Relaxed structures: BiSb3Se3Te3

Sheets with different numbers of (001) layers were taken from layered BiSb3Se3Te3, stacked as in the bulk. Each sheet stands free in vacuum, and its atoms and in-plane lattice relaxed.

A sheet of BiSb3Se3Te3 (Pm), 1 layer, relaxed in PBE+D3(BJ):
10
Lattice="4.1493 0 0 0 7.1776 0 0 0 20.3105" pbc="T T F"
Se 0 4.769 6.494
Se 2.075 1.224 6.627
Sb 2.075 5.953 7.968
Sb 0 2.453 8.107
Se 2.075 3.61 9.957
Te 0 7.142 9.969
Sb 0 4.704 11.892
Bi 2.075 1.265 11.979
Te 2.075 5.899 13.64
Te 0 2.457 13.85

A sheet of BiSb3Se3Te3 (Pm), 2 layers, relaxed in PBE+D3(BJ):
20
Lattice="4.1616 0 0 0 7.1941 0 0 0 30.019" pbc="T T F"
Se 0 4.777 6.467
Se 2.081 1.229 6.6
Sb 2.081 5.96 7.938
Sb 0 2.458 8.066
Se 2.081 3.623 9.916
Te 0 7.159 9.931
Sb 0 4.719 11.838
Bi 2.081 1.265 11.939
Te 2.081 5.912 13.595
Te 0 2.462 13.802
Se 0 7.152 16.231
Se 2.081 3.6 16.389
Sb 2.081 1.145 17.727
Sb 0 4.837 17.876
Te 0 2.333 19.71
Se 2.081 5.989 19.703
Sb 0 7.092 21.64
Bi 2.081 3.645 21.721
Te 2.081 1.094 23.376
Te 0 4.834 23.586

A sheet of BiSb3Se3Te3 (Pm), 3 layers, relaxed in PBE+D3(BJ):
30
Lattice="4.1671 0 0 0 7.2013 0 0 0 39.7274" pbc="T T F"
Se 0 4.782 6.458
Se 2.084 1.232 6.59
Sb 2.084 5.968 7.926
Sb 0 2.462 8.056
Se 2.084 3.629 9.902
Te 0 7.167 9.917
Sb 0 4.726 11.827
Bi 2.084 1.268 11.923
Te 2.084 5.921 13.58
Te 0 2.465 13.785
Se 0 7.157 16.198
Se 2.084 3.605 16.356
Sb 2.084 1.14 17.697
Sb 0 4.841 17.834
Te 0 2.337 19.671
Se 2.084 6.001 19.658
Sb 0 7.104 21.592
Bi 2.084 3.649 21.687
Te 2.084 1.096 23.338
Te 0 4.84 23.547
Se 0 2.331 25.955
Se 2.084 5.977 26.118
Sb 2.084 3.519 27.453
Sb 0 0.015 27.603
Se 2.084 1.166 29.422
Te 0 4.709 29.426
Sb 0 2.271 31.359
Bi 2.084 6.021 31.439
Te 2.084 3.467 33.089
Te 0 0.011 33.298
